Relaxed structures: Mo2S3Se

A uniaxial stress strained Mo2S3Se along [11-20]. Positive strain is tensile. The atoms and the rest of the lattice relaxed, so that the only stress is the imposed one.

Mo2S3Se (P3m1), +1.2% uniaxial strain along [11-20], relaxed in PBE+D3(BJ) (VASP):
{"group": "Cm", "cell": {"a": 5.491, "b": 3.217, "c": 12.21, "beta": 90.0}, "sites": [["Mo", "2a", 0.0003, 0, 0.7425], ["Mo", "2a", 0.333, 0, 0.2524], ["S", "2a", 0.3346, 0, 0.6167], ["S", "2a", 0.4987, 0.5, 0.1256], ["S", "2a", 0.4988, 0.5, 0.3795], ["Se", "2a", 0.3346, 0, 0.8833]]}

Mo2S3Se (P3m1), +2.4% uniaxial strain along [11-20], relaxed in PBE+D3(BJ) (VASP):
{"group": "Cm", "cell": {"a": 5.475, "b": 3.256, "c": 12.188, "beta": 90.01}, "sites": [["Mo", "2a", 0.001, 0, 0.7425], ["Mo", "2a", 0.3321, 0, 0.2524], ["S", "2a", 0.3364, 0, 0.6169], ["S", "2a", 0.497, 0.5, 0.1257], ["S", "2a", 0.4971, 0.5, 0.3793], ["Se", "2a", 0.3364, 0, 0.8831]]}

Mo2S3Se (P3m1), +3.6% uniaxial strain along [11-20], relaxed in PBE+D3(BJ) (VASP):
{"group": "Cm", "cell": {"a": 5.459, "b": 3.294, "c": 12.168, "beta": 90.0}, "sites": [["Mo", "2a", 0.0019, 0, 0.7425], ["Mo", "2a", 0.3312, 0, 0.2524], ["S", "2a", 0.3384, 0, 0.6171], ["S", "2a", 0.4951, 0.5, 0.1259], ["S", "2a", 0.4952, 0.5, 0.3792], ["Se", "2a", 0.3382, 0, 0.8829]]}

Mo2S3Se (P3m1), +3.6% uniaxial strain along [11-20], other dimensions held, relaxed in PBE+D3(BJ) (VASP):
{"group": "Cm", "cell": {"a": 5.507, "b": 3.294, "c": 12.23, "beta": 90.0}, "sites": [["Mo", "2a", 0.0014, 0, 0.2574], ["Mo", "2a", 0.3317, 0, 0.7476], ["S", "2a", 0.3373, 0, 0.3819], ["S", "2a", 0.4962, 0.5, 0.8732], ["S", "2a", 0.4963, 0.5, 0.6218], ["Se", "2a", 0.3371, 0, 0.1181]]}
